Relaxed structures: TaWSe4

In a sheet of TaWSe4, every W atom was replaced by Mo, Sn or Re. Each began in the structure of TaWSe4, and the atoms and the in-plane lattice relaxed within its symmetry.

A sheet of TaWSe4, relaxed in LDA (GPAW):
6
Lattice="5.7628 0 0 0 3.3243 0 0 0 16.4141" pbc="T T F"
Se 4.811 1.662 6.527
Se 1.892 0 6.575
Ta 3.869 0 8.208
W 0.922 1.662 8.208
Se 1.892 0 9.84
Se 4.811 1.662 9.888

A sheet of TaMoSe4, relaxed in PBE (CP2K):
6
Lattice="5.9144 0 0 0 3.4126 0 0 0 16.4026" pbc="T T F"
Se 1.944 0 6.531
Se 4.936 1.706 6.529
Ta 3.931 0 8.201
Mo 0.985 1.706 8.201
Se 1.944 0 9.872
Se 4.936 1.706 9.874

A sheet of TaSnSe4, unstable to distortion according to a learned potential, relaxed in PBEsol (VASP):
6
Lattice="6.6048 0 0 0 3.4992 0 0 0 16.4291" pbc="T T F"
Se 2.453 0 6.522
Se 5.295 1.75 6.542
Ta 4.356 0 8.215
Sn 1.003 1.75 8.215
Se 2.453 0 9.908
Se 5.295 1.75 9.887

A sheet of TaSnSe4, unstable to distortion according to a learned potential, relaxed in LDA (GPAW):
6
Lattice="6.5206 0 0 0 3.4718 0 0 0 16.4291" pbc="T T F"
Se 2.414 0 6.536
Se 5.232 1.736 6.553
Ta 4.306 0 8.215
Sn 0.99 1.736 8.215
Se 2.414 0 9.893
Se 5.232 1.736 9.876

A sheet of TaSnSe4, unstable to distortion according to a learned potential, relaxed in PBE (CP2K):
6
Lattice="6.7391 0 0 0 3.5954 0 0 0 16.4291" pbc="T T F"
Se 2.525 0 6.493
Se 5.371 1.798 6.54
Ta 4.429 0 8.215
Sn 1.057 1.798 8.215
Se 2.525 0 9.936
Se 5.371 1.798 9.889

A sheet of TaReSe4, relaxed in PBEsol (VASP):
6
Lattice="5.7041 0 0 0 3.2991 0 0 0 16.3893" pbc="T T F"
Se 1.859 0 6.542
Se 4.785 1.65 6.492
Ta 3.799 0 8.195
Re 0.924 1.65 8.195
Se 1.859 0 9.847
Se 4.785 1.65 9.897

A sheet of TaReSe4, relaxed in LDA (GPAW):
6
Lattice="5.6548 0 0 0 3.2698 0 0 0 16.3893" pbc="T T F"
Se 4.744 1.635 6.503
Se 1.843 0 6.553
Ta 3.766 0 8.195
Re 0.915 1.635 8.195
Se 1.843 0 9.836
Se 4.744 1.635 9.886

A sheet of TaReSe4, relaxed in PBE (CP2K):
6
Lattice="5.794 0 0 0 3.3519 0 0 0 16.3893" pbc="T T F"
Se 1.891 0 6.535
Se 4.858 1.676 6.487
Ta 3.857 0 8.195
Re 0.939 1.676 8.195
Se 1.891 0 9.854
Se 4.858 1.676 9.902
